Relaxed structures: Sn2Ge2SeTe3

A uniaxial stress strained Sn2Ge2SeTe3 along [001]. Positive strain is tensile. Indices refer to the conventional cell of the ordered crystal (Cm). The atoms and the rest of the lattice relaxed, so that the only stress is the imposed one.

Sn2Ge2SeTe3 (Cm), relaxed in r2SCAN (VASP):
{"group": "Cm", "cell": {"a": 14.388, "b": 4.276, "c": 7.841, "beta": 102.53}, "sites": [["Ge", "2a", 0.2485, 0.5, 0.244], ["Ge", "2a", 0.4981, 0.5, 0.9969], ["Se", "2a", 0.1232, 0, 0.4007], ["Sn", "2a", 0.0121, 0.5, 0.4871], ["Sn", "2a", 0.2458, 0, 0.736], ["Te", "2a", 0.1136, 0.5, 0.9241], ["Te", "2a", 0.3603, 0, 0.1544], ["Te", "2a", 0.3775, 0.5, 0.6617]]}

Sn2Ge2SeTe3 (Cm), -1.5% uniaxial strain along [001], relaxed in r2SCAN (VASP):
{"group": "Cm", "cell": {"a": 14.415, "b": 4.283, "c": 7.718, "beta": 101.91}, "sites": [["Ge", "2a", 0.2485, 0.5, 0.246], ["Ge", "2a", 0.4981, 0.5, 0.9988], ["Se", "2a", 0.1231, 0, 0.3988], ["Sn", "2a", 0.0122, 0.5, 0.4884], ["Sn", "2a", 0.246, 0, 0.7372], ["Te", "2a", 0.1135, 0.5, 0.9225], ["Te", "2a", 0.36, 0, 0.1533], ["Te", "2a", 0.3776, 0.5, 0.66]]}

Sn2Ge2SeTe3 (Cm), -1.5% uniaxial strain along [001], relaxed in PBE (VASP):
{"group": "Cm", "cell": {"a": 14.477, "b": 4.321, "c": 7.646, "beta": 101.08}, "sites": [["Ge", "2a", 0.2468, 0.5, 0.2507], ["Ge", "2a", 0.4974, 0.5, 0.0047], ["Se", "2a", 0.1246, 0, 0.3918], ["Sn", "2a", 0.012, 0.5, 0.489], ["Sn", "2a", 0.2458, 0, 0.7391], ["Te", "2a", 0.1134, 0.5, 0.9211], ["Te", "2a", 0.3602, 0, 0.1512], ["Te", "2a", 0.3787, 0.5, 0.6574]]}

Sn2Ge2SeTe3 (Cm), -0.75% uniaxial strain along [001], relaxed in r2SCAN (VASP):
{"group": "Cm", "cell": {"a": 14.401, "b": 4.279, "c": 7.777, "beta": 102.23}, "sites": [["Ge", "2a", 0.2485, 0.5, 0.2451], ["Ge", "2a", 0.4982, 0.5, 0.9983], ["Se", "2a", 0.1231, 0, 0.3995], ["Sn", "2a", 0.0121, 0.5, 0.4877], ["Sn", "2a", 0.2459, 0, 0.7365], ["Te", "2a", 0.1135, 0.5, 0.9233], ["Te", "2a", 0.3601, 0, 0.1537], ["Te", "2a", 0.3775, 0.5, 0.6609]]}

Sn2Ge2SeTe3 (Cm), -0.75% uniaxial strain along [001], relaxed in PBE (VASP):
{"group": "Cm", "cell": {"a": 14.459, "b": 4.318, "c": 7.704, "beta": 101.37}, "sites": [["Ge", "2a", 0.2468, 0.5, 0.2497], ["Ge", "2a", 0.4974, 0.5, 0.004], ["Se", "2a", 0.1246, 0, 0.3927], ["Sn", "2a", 0.0119, 0.5, 0.4883], ["Sn", "2a", 0.2458, 0, 0.7385], ["Te", "2a", 0.1135, 0.5, 0.9219], ["Te", "2a", 0.3603, 0, 0.1516], ["Te", "2a", 0.3787, 0.5, 0.6584]]}

Sn2Ge2SeTe3 (Cm), +0.75% uniaxial strain along [001], relaxed in r2SCAN (VASP):
{"group": "Cm", "cell": {"a": 14.375, "b": 4.273, "c": 7.895, "beta": 102.8}, "sites": [["Ge", "2a", 0.2485, 0.5, 0.2432], ["Ge", "2a", 0.4981, 0.5, 0.9963], ["Se", "2a", 0.1232, 0, 0.4014], ["Sn", "2a", 0.012, 0.5, 0.4866], ["Sn", "2a", 0.2457, 0, 0.7353], ["Te", "2a", 0.1137, 0.5, 0.9248], ["Te", "2a", 0.3604, 0, 0.1548], ["Te", "2a", 0.3774, 0.5, 0.6625]]}

Sn2Ge2SeTe3 (Cm), +0.75% uniaxial strain along [001], relaxed in PBE (VASP):
{"group": "Cm", "cell": {"a": 14.424, "b": 4.311, "c": 7.821, "beta": 101.92}, "sites": [["Ge", "2a", 0.2467, 0.5, 0.2479], ["Ge", "2a", 0.4973, 0.5, 0.002], ["Se", "2a", 0.1248, 0, 0.3947], ["Sn", "2a", 0.0118, 0.5, 0.4869], ["Sn", "2a", 0.2456, 0, 0.7371], ["Te", "2a", 0.1137, 0.5, 0.9235], ["Te", "2a", 0.3605, 0, 0.1527], ["Te", "2a", 0.3787, 0.5, 0.6602]]}

Sn2Ge2SeTe3 (Cm), +1.5% uniaxial strain along [001], relaxed in r2SCAN (VASP):
{"group": "Cm", "cell": {"a": 14.362, "b": 4.27, "c": 7.954, "beta": 103.11}, "sites": [["Ge", "2a", 0.2486, 0.5, 0.2425], ["Ge", "2a", 0.4981, 0.5, 0.9959], ["Se", "2a", 0.1231, 0, 0.4018], ["Sn", "2a", 0.012, 0.5, 0.4858], ["Sn", "2a", 0.2456, 0, 0.7345], ["Te", "2a", 0.1137, 0.5, 0.9258], ["Te", "2a", 0.3605, 0, 0.1553], ["Te", "2a", 0.3774, 0.5, 0.6634]]}

Sn2Ge2SeTe3 (Cm), +1.5% uniaxial strain along [001], relaxed in PBE (VASP):
{"group": "Cm", "cell": {"a": 14.408, "b": 4.308, "c": 7.879, "beta": 102.18}, "sites": [["Ge", "2a", 0.2467, 0.5, 0.247], ["Ge", "2a", 0.4972, 0.5, 0.0011], ["Se", "2a", 0.1249, 0, 0.3957], ["Sn", "2a", 0.0117, 0.5, 0.4861], ["Sn", "2a", 0.2454, 0, 0.7364], ["Te", "2a", 0.1138, 0.5, 0.9244], ["Te", "2a", 0.3606, 0, 0.1532], ["Te", "2a", 0.3787, 0.5, 0.6612]]}

Sn2Ge2SeTe3 (Cm), +1.5% uniaxial strain along [001], other dimensions held, relaxed in r2SCAN (VASP):
{"group": "Cm", "cell": {"a": 14.397, "b": 4.276, "c": 7.953, "beta": 102.68}, "sites": [["Ge", "2a", 0.2482, 0.5, 0.2416], ["Ge", "2a", 0.4975, 0.5, 0.9947], ["Se", "2a", 0.1237, 0, 0.4035], ["Sn", "2a", 0.0118, 0.5, 0.4858], ["Sn", "2a", 0.2455, 0, 0.7349], ["Te", "2a", 0.1138, 0.5, 0.9253], ["Te", "2a", 0.3607, 0, 0.1554], ["Te", "2a", 0.3777, 0.5, 0.6638]]}

Sn2Ge2SeTe3 (Cm), +1.5% uniaxial strain along [001], other dimensions held, relaxed in PBE (VASP):
{"group": "Cm", "cell": {"a": 14.449, "b": 4.314, "c": 7.879, "beta": 101.82}, "sites": [["Ge", "2a", 0.2462, 0.5, 0.2457], ["Ge", "2a", 0.4965, 0.5, 0.9997], ["Se", "2a", 0.1255, 0, 0.3976], ["Sn", "2a", 0.0116, 0.5, 0.4861], ["Sn", "2a", 0.2454, 0, 0.7369], ["Te", "2a", 0.1138, 0.5, 0.9239], ["Te", "2a", 0.3609, 0, 0.1535], ["Te", "2a", 0.379, 0.5, 0.6616]]}
